Relaxed structures: Sn4Ge2S3Te3

In Sn4Ge2S3Te3, every Ge atom was replaced by Cd, Hg or Pb. Each began in the structure of Sn4Ge2S3Te3, and the atoms and the lattice relaxed within its symmetry.

Sn4Cd2S3Te3 (Pm), held on the lattice of Sn4Ge2S3Te3, relaxed in PBEsol (VASP):
{"group": "Pm", "cell": {"a": 7.191, "b": 4.159, "c": 10.407, "beta": 90.12}, "sites": [["Cd", "1a", 0.006, 0, 0.4682], ["Cd", "1b", 0.4921, 0.5, 0.4595], ["S", "1a", 0.3354, 0, 0.3372], ["S", "1a", 0.9953, 0, 0.0322], ["S", "1b", 0.8262, 0.5, 0.3582], ["Sn", "1a", 0.3196, 0, 0.8295], ["Sn", "1a", 0.6832, 0, 0.1841], ["Sn", "1b", 0.1482, 0.5, 0.1749], ["Sn", "1b", 0.8499, 0.5, 0.8386], ["Te", "1a", 0.6666, 0, 0.6709], ["Te", "1b", 0.1759, 0.5, 0.6362], ["Te", "1b", 0.5014, 0.5, 0.0106]]}
